Relaxed structures: NbCo2

In NbCo2, one Nb atom in 8 was replaced by Ca, Cu or Pt. All runs used one cell of 24 atoms, in which the atoms and the lattice relaxed.

Ca substituting for Nb in NbCo2 (Fd-3m), 1 in 8, relaxed in r2SCAN:
{"group": "P-43m", "cell": {"a": 6.717}, "sites": [["Ca", "1b", 0.5, 0.5, 0.5], ["Co", "4e", 0.1253, 0.1253, 0.8747], ["Co", "12i", 0.1151, 0.3699, 0.6301], ["Nb", "3d", 0, 0, 0.5], ["Nb", "4e", 0.2447, 0.2447, 0.2447]]}

Ca substituting for Nb in NbCo2 (Fd-3m), 1 in 8, relaxed in PBEsol:
{"group": "P-43m", "cell": {"a": 6.686}, "sites": [["Ca", "1b", 0.5, 0.5, 0.5], ["Co", "4e", 0.1252, 0.1252, 0.8748], ["Co", "12i", 0.1156, 0.37, 0.63], ["Nb", "3d", 0, 0, 0.5], ["Nb", "4e", 0.2449, 0.2449, 0.2449]]}

Ca substituting for Nb in NbCo2 (Fd-3m), 1 in 8, relaxed in HSE06:
{"group": "P-43m", "cell": {"a": 6.693}, "sites": [["Ca", "1b", 0.5, 0.5, 0.5], ["Co", "4e", 0.1249, 0.1249, 0.8751], ["Co", "12i", 0.1138, 0.369, 0.631], ["Nb", "3d", 0, 0, 0.5], ["Nb", "4e", 0.2442, 0.2442, 0.2442]]}

Ca substituting for Nb in NbCo2 (Fd-3m), 1 in 8, relaxed in HSEsol:
{"group": "P-43m", "cell": {"a": 6.631}, "sites": [["Ca", "1b", 0.5, 0.5, 0.5], ["Co", "4e", 0.1252, 0.1252, 0.8748], ["Co", "12i", 0.1144, 0.3694, 0.6306], ["Nb", "3d", 0, 0, 0.5], ["Nb", "4e", 0.2451, 0.2451, 0.2451]]}

Cu substituting for Nb in NbCo2 (Fd-3m), 1 in 8, spin-polarized, relaxed in r2SCAN:
{"group": "P-43m", "cell": {"a": 6.75}, "sites": [["Co", "4e", 0.1249, 0.1249, 0.8751], ["Co", "12i", 0.1284, 0.3773, 0.6227], ["Cu", "1b", 0.5, 0.5, 0.5], ["Nb", "3d", 0, 0, 0.5], ["Nb", "4e", 0.2583, 0.2583, 0.2583]]}

Cu substituting for Nb in NbCo2 (Fd-3m), 1 in 8, spin-polarized, relaxed in PBEsol:
{"group": "P-43m", "cell": {"a": 6.615}, "sites": [["Co", "4e", 0.1238, 0.1238, 0.8762], ["Co", "12i", 0.125, 0.3732, 0.6268], ["Cu", "1b", 0.5, 0.5, 0.5], ["Nb", "3d", 0, 0, 0.5], ["Nb", "4e", 0.263, 0.263, 0.263]]}

Cu substituting for Nb in NbCo2 (Fd-3m), 1 in 8, spin-polarized, relaxed in HSE06 (doubtful):
{"group": "P-43m", "cell": {"a": 6.841}, "sites": [["Co", "4e", 0.1287, 0.1287, 0.8713], ["Co", "12i", 0.1257, 0.3776, 0.6224], ["Cu", "1b", 0.5, 0.5, 0.5], ["Nb", "3d", 0, 0, 0.5], ["Nb", "4e", 0.2617, 0.2617, 0.2617]]}

Cu substituting for Nb in NbCo2 (Fd-3m), 1 in 8, spin-polarized, relaxed in HSEsol (doubtful):
{"group": "P-43m", "cell": {"a": 6.767}, "sites": [["Co", "4e", 0.1285, 0.1285, 0.8715], ["Co", "12i", 0.1259, 0.3777, 0.6223], ["Cu", "1b", 0.5, 0.5, 0.5], ["Nb", "3d", 0, 0, 0.5], ["Nb", "4e", 0.2612, 0.2612, 0.2612]]}

Pt substituting for Nb in NbCo2 (Fd-3m), 1 in 8, spin-polarized, relaxed in r2SCAN:
{"group": "P-43m", "cell": {"a": 6.769}, "sites": [["Co", "4e", 0.1246, 0.1246, 0.8754], ["Co", "12i", 0.1261, 0.3763, 0.6237], ["Nb", "3d", 0, 0, 0.5], ["Nb", "4e", 0.2583, 0.2583, 0.2583], ["Pt", "1b", 0.5, 0.5, 0.5]]}

Pt substituting for Nb in NbCo2 (Fd-3m), 1 in 8, spin-polarized, relaxed in PBEsol:
{"group": "P-43m", "cell": {"a": 6.632}, "sites": [["Co", "4e", 0.1233, 0.1233, 0.8767], ["Co", "12i", 0.1235, 0.3722, 0.6278], ["Nb", "3d", 0, 0, 0.5], ["Nb", "4e", 0.2611, 0.2611, 0.2611], ["Pt", "1b", 0.5, 0.5, 0.5]]}

Pt substituting for Nb in NbCo2 (Fd-3m), 1 in 8, spin-polarized, relaxed in HSE06:
{"group": "P-43m", "cell": {"a": 6.849}, "sites": [["Co", "4e", 0.1288, 0.1288, 0.8712], ["Co", "12i", 0.1249, 0.3775, 0.6225], ["Nb", "3d", 0, 0, 0.5], ["Nb", "4e", 0.262, 0.262, 0.262], ["Pt", "1b", 0.5, 0.5, 0.5]]}

Pt substituting for Nb in NbCo2 (Fd-3m), 1 in 8, spin-polarized, relaxed in HSEsol:
{"group": "P-43m", "cell": {"a": 6.776}, "sites": [["Co", "4e", 0.1287, 0.1287, 0.8713], ["Co", "12i", 0.1248, 0.3776, 0.6224], ["Nb", "3d", 0, 0, 0.5], ["Nb", "4e", 0.2615, 0.2615, 0.2615], ["Pt", "1b", 0.5, 0.5, 0.5]]}
